Orthorhombic Sc4Al3Ge from first principles

This crystal was derived from Sc4Ga3Ge (Pmm2) by replacing Ga by Al.

Method
Structure relaxed by r2SCAN in the program VASP. Relaxed separately: PBEsol (GPAW) and the machine-learned potential MACE-MPA-0.

Computing times, on virtual CPUs of a shared Intel Xeon server
Method | k-points | One run
r2SCAN (VASP) | 10×10×4 | not given
r2SCAN (GPAW) | 10×10×4 | 34 min on 8 CPUs
PBEsol (GPAW) | 10×10×4 | 17 min on 6 CPUs
MACE-MPA-0 | n/a | under 1 s on 1 CPU
One run is the wall time to compute the 8-atom cell from scratch, at fixed geometry with those k-points, plus any analysis of its bands, orbitals and charges, which differs between methods.

The density of states is a broadened average over interpolated bands, and can be 20% or more from the value at the Fermi level itself.

Properties
Method | Formation energy (eV/atom) | Volume per atom (Å³) | Bulk modulus (GPa) | Density of states at E_F (states/eV per atom)
r2SCAN | −0.546 | 20.52 | n/a | 0.83
PBEsol | −0.508 | 19.85 | n/a | 0.88
MACE-MPA-0 | −0.503 | 20.43 | 70 | n/a

It has no band gap in r2SCAN, and the states at the Fermi level are mainly Sc d.

Stability
At 0 K, MACE-MPA-0 finds it unstable, with imaginary vibration in a supercell of 32 atoms (down to 32i cm⁻¹).

Structure
The crystal is orthorhombic (Pmm2). Its primitive cell in POSCAR format:
Sc4Al3Ge
1.0
3.9809 0 0
0 3.9486 0
0 0 10.4427
Sc Al Ge
4 3 1
Direct
0 0 0.9978
0 0.5 0.4924
0.5 0 0.2764
0.5 0.5 0.785
0 0 0.7185
0 0.5 0.2132
0.5 0 0.5606
0.5 0.5 0.0572